Relaxed structures: Cd2MgS3

In Cd2MgS3, a fraction x of the Mg atoms was replaced by Zn. Every composition used one cell of 12 atoms with 2 of these sites, and the atoms and the lattice relaxed.

Cd2MgS3 (Cc), relaxed in HSE06 (VASP):
{"group": "Cc", "cell": {"a": 7.113, "b": 12.323, "c": 7.119, "beta": 109.49}, "sites": [["Cd", "4a", 0.0006, 0.2475, 0.4995], ["Cd", "4a", 0.4992, 0.0835, 0.4997], ["Mg", "4a", 0.0006, 0.0818, 0.0006], ["S", "4a", 0.1187, 0.0776, 0.3664], ["S", "4a", 0.1211, 0.2442, 0.8789], ["S", "4a", 0.1354, 0.4158, 0.3795]]}

Cd4MgZnS6 (P1), relaxed in PBEsol (VASP):
12
Lattice="3.4988 -6.0704 0.004 3.4991 6.0706 0.0041 -2.3323 0 6.6003" pbc="T T T"
Zn 3.494 -5.072 0.009
Cd 3.5 -1.021 0.008
Cd 3.488 3.065 0.009
S 2.393 -3.166 0.784
S 2.208 1.019 0.774
S 5.884 -0.881 0.854
Cd 2.329 -3.094 3.307
Cd 2.344 1.014 3.302
Mg 2.334 5.108 3.299
S 1.123 -1.033 4.093
S 1.208 3.109 4.094
S 4.676 0.954 4.273

Cd4MgZnS6 (P1), relaxed in r2SCAN (VASP):
12
Lattice="3.5212 -6.115 0.0078 3.5232 6.1161 0.0076 -2.3408 -0.0005 6.6376" pbc="T T T"
Zn 3.518 -5.119 0.012
Cd 3.524 -1.03 0.012
Cd 3.511 3.092 0.011
S 2.411 -3.197 0.786
S 2.22 1.027 0.779
S 5.923 -0.884 0.881
Cd 2.347 -3.117 3.33
Cd 2.364 1.026 3.328
Mg 2.356 5.148 3.325
S 1.123 -1.038 4.113
S 1.225 3.148 4.113
S 4.718 0.95 4.303

Cd2ZnS3 (Cc), relaxed in HSE06 (VASP):
{"group": "Cc", "cell": {"a": 7.01, "b": 12.191, "c": 6.99, "beta": 109.14}, "sites": [["Cd", "4a", 0.001, 0.2452, 0.4996], ["Cd", "4a", 0.4991, 0.0843, 0.4996], ["S", "4a", 0.1139, 0.0733, 0.3585], ["S", "4a", 0.1187, 0.2385, 0.8838], ["S", "4a", 0.1438, 0.4154, 0.3843], ["Zn", "4a", 0.4991, 0.4205, 0.4987]]}
